Relaxed structures: Zr2TaS6

One point defect at a time was put into a sheet of Zr2TaS6: S vacancy (next to 2 Ta and 1 Zr); Zr vacancy; Ta-on-Zr antisite. The perfect cell has 27 atoms. Its lattice was held, and the atoms relaxed.

A sheet of Zr2TaS6, relaxed in r2SCAN:
27
Lattice="-10.716 0 0 5.358 -9.3212 0 0 0 16.0222" pbc="T T F"
S -5.358 -7.343 6.546
S -1.786 -7.343 6.546
S 1.786 -7.343 6.546
S -7.144 -4.153 6.518
S -3.572 -4.153 6.518
S 0 -4.153 6.518
S -8.93 -0.951 6.556
S -5.358 -0.951 6.556
S -1.786 -0.951 6.556
Zr -3.572 -6.232 8.032
Zr 0 -6.232 8.032
Zr 3.572 -6.232 8.032
Zr -8.93 -3.089 7.99
Zr -5.358 -3.089 7.99
Zr -1.786 -3.089 7.99
Ta -7.144 0 8.011
Ta -3.572 0 8.011
Ta 0 0 8.011
S -3.572 -8.37 9.466
S 0 -8.37 9.466
S 3.572 -8.37 9.466
S -5.358 -5.168 9.504
S -1.786 -5.168 9.504
S 1.786 -5.168 9.504
S -7.144 -1.978 9.476
S -3.572 -1.978 9.476
S 0 -1.978 9.476

A sheet of Zr2TaS6, relaxed in PBEsol:
27
Lattice="-10.5273 0 0 5.2637 -9.1568 0 0 0 16.0222" pbc="T T F"
S -5.264 -7.21 6.526
S -1.755 -7.21 6.526
S 1.755 -7.21 6.526
S -7.018 -4.079 6.5
S -3.509 -4.079 6.5
S 0 -4.079 6.5
S -8.773 -0.938 6.539
S -5.264 -0.938 6.539
S -1.755 -0.938 6.539
Zr -3.509 -6.119 8.023
Zr 0 -6.119 8.023
Zr 3.509 -6.119 8.023
Zr -8.773 -3.038 7.999
Zr -5.264 -3.038 7.999
Zr -1.755 -3.038 7.999
Ta -7.018 0 8.011
Ta -3.509 0 8.011
Ta 0 0 8.011
S -3.509 -8.219 9.484
S 0 -8.219 9.484
S 3.509 -8.219 9.484
S -5.264 -5.078 9.522
S -1.755 -5.078 9.522
S 1.755 -5.078 9.522
S -7.018 -1.947 9.496
S -3.509 -1.947 9.496
S 0 -1.947 9.496

A neutral S vacancy (next to 2 Ta and 1 Zr) in a sheet of Zr2TaS6, 27-atom cell, relaxed in r2SCAN:
26
Lattice="-10.716 0 0 5.358 -9.3212 0 0 0 16.0222" pbc="T T F"
S -1.822 -7.415 6.531
S 1.822 -7.415 6.531
S -5.358 -7.32 6.501
S 0 -4.155 6.475
S -7.088 -4.097 6.539
S -3.628 -4.097 6.539
S -8.949 -0.943 6.537
S -1.767 -0.943 6.537
Ta -5.358 -9.263 8.025
Zr -3.591 -6.253 7.985
Zr 0 -6.27 7.965
Zr 3.591 -6.253 7.985
Zr -1.77 -3.098 7.965
Zr 1.77 -3.098 7.965
Ta -2.21 -9.169 8.157
Ta 2.21 -9.169 8.157
Zr -5.358 -3.364 8.193
S 0 -8.525 9.176
S -7.125 -1.927 9.36
S -3.591 -1.927 9.36
S -1.755 -5.187 9.451
S 1.755 -5.187 9.451
S 0 -2.008 9.46
S -3.719 -8.257 9.643
S 3.719 -8.257 9.643
S -5.358 -5.269 9.631

A neutral S vacancy (next to 2 Ta and 1 Zr) in a sheet of Zr2TaS6, 27-atom cell, relaxed in PBEsol:
26
Lattice="-10.5273 0 0 5.2637 -9.1568 0 0 0 16.0222" pbc="T T F"
S -1.777 -7.299 6.516
S 1.777 -7.299 6.516
S -5.264 -7.199 6.475
S 0 -4.085 6.468
S -6.966 -4.022 6.509
S -3.561 -4.022 6.509
S -8.786 -0.928 6.523
S -1.742 -0.928 6.523
Ta -5.264 -9.107 8.02
Zr 0 -6.154 7.969
Zr -7 -6.134 7.963
Zr -3.527 -6.134 7.963
Zr -1.739 -3.037 7.971
Zr 1.739 -3.037 7.971
Ta -2.155 -9.015 8.17
Ta 2.155 -9.015 8.17
Zr -5.264 -3.293 8.171
S 0 -8.373 9.224
S -6.993 -1.903 9.398
S -3.534 -1.903 9.398
S -1.73 -5.094 9.468
S 1.73 -5.094 9.468
S 0 -1.971 9.486
S -3.659 -8.098 9.649
S 3.659 -8.098 9.649
S -5.264 -5.182 9.618

A neutral Zr vacancy in a sheet of Zr2TaS6, 27-atom cell, relaxed in r2SCAN:
26
Lattice="-10.716 0 0 5.358 -9.3212 0 0 0 16.0222" pbc="T T F"
S -3.572 -4.036 6.511
S -5.374 -0.979 6.549
S -1.77 -0.979 6.549
S -5.373 -7.391 6.556
S -1.771 -7.391 6.556
S 1.786 -7.323 6.568
S -7.166 -4.148 6.566
S 0.022 -4.148 6.566
S -8.93 -0.988 6.601
Ta -3.572 -0.064 7.783
Ta -5.293 -9.163 8.009
Ta -1.851 -9.163 8.009
Zr -5.311 -3.223 8.049
Zr -1.833 -3.223 8.049
Zr -7.051 -6.202 8.058
Zr -0.093 -6.202 8.058
Zr -8.93 -3.084 8.143
S -3.572 -8.361 9.424
S 0.008 -8.41 9.402
S 3.564 -8.41 9.402
S -7.117 -1.96 9.448
S -0.027 -1.96 9.448
S -3.572 -1.905 9.434
S -5.394 -5.161 9.508
S -1.75 -5.161 9.508
S 1.786 -5.234 9.521

A neutral Zr vacancy in a sheet of Zr2TaS6, 27-atom cell, relaxed in PBEsol:
26
Lattice="-10.5273 0 0 5.2637 -9.1568 0 0 0 16.0222" pbc="T T F"
S 1.755 -7.173 6.544
S -3.509 -3.938 6.463
S -5.289 -0.956 6.534
S -1.729 -0.956 6.534
S -5.249 -7.246 6.559
S -1.769 -7.246 6.559
S -7.061 -4.068 6.557
S 0.043 -4.068 6.557
S -8.773 -1.001 6.601
Ta -3.509 -0.038 7.808
Ta -5.204 -9.028 8.012
Ta -1.814 -9.028 8.012
Zr -5.213 -3.155 8.02
Zr -1.805 -3.155 8.02
Zr -6.919 -6.096 8.053
Zr -0.1 -6.096 8.053
Zr -8.773 -3.041 8.179
S 0.021 -8.261 9.423
S 3.488 -8.261 9.423
S -3.509 -8.203 9.432
S -3.509 -1.878 9.444
S 1.755 -5.164 9.544
S -5.262 -5.079 9.489
S -1.757 -5.079 9.489
S -6.972 -1.931 9.484
S -0.046 -1.931 9.484

A neutral Ta-on-Zr antisite in a sheet of Zr2TaS6, 27-atom cell, relaxed in r2SCAN (doubtful: the cells may differ in a second way, such as a distortion that only some of them made, so their differences needn't come from the stated change):
27
Lattice="-10.716 0 0 5.358 -9.3212 0 0 0 16.0222" pbc="T T F"
S -8.93 -1.026 6.419
S -7.154 -4.191 6.542
S 0.01 -4.191 6.542
S -5.315 -7.279 6.579
S -1.829 -7.279 6.579
S 1.786 -7.317 6.587
S -3.572 -4.263 6.558
S -5.385 -0.923 6.578
S -1.759 -0.923 6.578
Zr -5.352 -3.072 7.912
Zr -1.792 -3.072 7.912
Ta -5.035 -9.267 8.008
Ta -2.109 -9.267 8.008
Ta 1.786 -9.301 7.961
Ta -3.572 -6.405 8.05
Zr -8.93 -3.099 8.018
Zr -7.097 -6.258 8.116
Zr -0.047 -6.258 8.116
S 0.002 -8.399 9.433
S 3.57 -8.399 9.433
S -7.153 -1.952 9.426
S -3.572 -1.995 9.406
S 0.009 -1.952 9.426
S -5.28 -5.195 9.46
S -1.864 -5.195 9.46
S 1.786 -5.159 9.519
S -3.572 -8.181 9.673

A neutral Ta-on-Zr antisite in a sheet of Zr2TaS6, 27-atom cell, relaxed in PBEsol (doubtful: this method may have relaxed the cell to another structure than the given one):
27
Lattice="-10.5273 0 0 5.2637 -9.1568 0 0 0 16.0222" pbc="T T F"
S -5.195 -7.173 6.543
S -1.823 -7.173 6.543
S 1.755 -7.207 6.523
S -3.509 -4.177 6.522
S -7.012 -4.082 6.494
S -0.006 -4.082 6.494
S -8.773 -0.931 6.54
S -5.274 -0.931 6.545
S -1.744 -0.931 6.545
Ta -5.244 -9.146 8.023
Ta -1.774 -9.146 8.023
Zr -7.007 -6.122 8.016
Ta -3.509 -6.131 8.024
Zr -0.011 -6.122 8.016
Zr -8.773 -3.04 7.999
Zr -5.261 -3.042 7.993
Zr -1.757 -3.042 7.993
Ta -3.509 0.001 8.01
S -0.001 -8.211 9.484
S 3.51 -8.211 9.484
S -3.509 -8.134 9.482
S -5.194 -5.119 9.5
S -1.824 -5.119 9.5
S 1.755 -5.082 9.517
S -3.509 -1.952 9.494
S -7.013 -1.945 9.497
S -0.005 -1.945 9.497
